Magnetic moments of Mn4IrCo6Si6 (Im-3m)

The starting structure is that of Mn4Ir7Ge6 (Im-3m), with the Ir on one of its sites replaced by Co, and Ge replaced by Si.

Method
VASP relaxed the atoms and the lattice in PBE, with PBE PAW potentials (Si, Mn_pv, Co, Ir), a 520 eV cutoff, Gaussian smearing of 0.1 eV and 5×5×5 k-points along the computed cell's own vectors. The spins are collinear and spin–orbit coupling is left out, so no moment has an orbital part. An atom's moment is the part within a sphere round it, so the atoms' moments needn't add up to the cell's. In a test, such moments on V to Ni lay typically 0.2 to 0.4 μB from measured ordered moments. In a test, a search of spin orders like the one below ended with antiparallel spins for three in four known antiferromagnets, and with parallel ones for seven in eight ferromagnets.

Computing times, on virtual CPUs of a shared server
Method | k-points | Work | Runs | Total CPU time
PBE (VASP) | 5×5×5 | 1 cell of 17 atoms, relaxed | 4 | 46 min
A total includes any relaxation, mostly from another method's geometry, and further runs for band edges, spin states, other properties or references, whose cells and meshes can differ.

The PBE formation energy is against the pure elements, each relaxed by the same method, and has no fitted corrections. In a test on known compounds, such values lay typically 0.05 eV per atom from measured enthalpies, and over 0.18 in one case of ten. It doesn't show whether the crystal is stable against other compounds.

Structure
The crystal is cubic, Im-3m (No. 229), with a = 7.457 Å. These and the sites are of the conventional cell, and the computed one has 17 atoms.

Element | Site | Position | Spin moment in PBE (μB)
Si | 12e | 0, 0, 0.3220 | −0.07
Mn | 8c | 1/4, 1/4, 1/4 | 3.14
Co | 12d | 0, 1/4, 1/2 | 0.15
Ir | 2a | 0, 0, 0 | 0.10

Results
Property | Method and value
Net spin moment of the 17-atom cell | PBE gives 13.00 μB
Formation energy | PBE gives −0.413 eV/atom
Volume | PBE gives 12.20 Å³ per atom

In PBE the state given has parallel spins, and no gap or one of under 0.1 eV. Its spins started with sizes of 4 μB on Mn and 2.5 μB on Co. The crystal was first relaxed from a start with parallel spins, and two other patterns of signs were then tried at that geometry. The first state is the one given. The nearest other had antiparallel spins that don't cancel, with a net moment of 7.02 μB for this cell, and lay 77 meV per atom of Mn above it. An order that wasn't tried may lie lower. The relaxation kept the symmetry of the atoms and their starting spins. Any distortions of under 0.02 Å were then averaged out.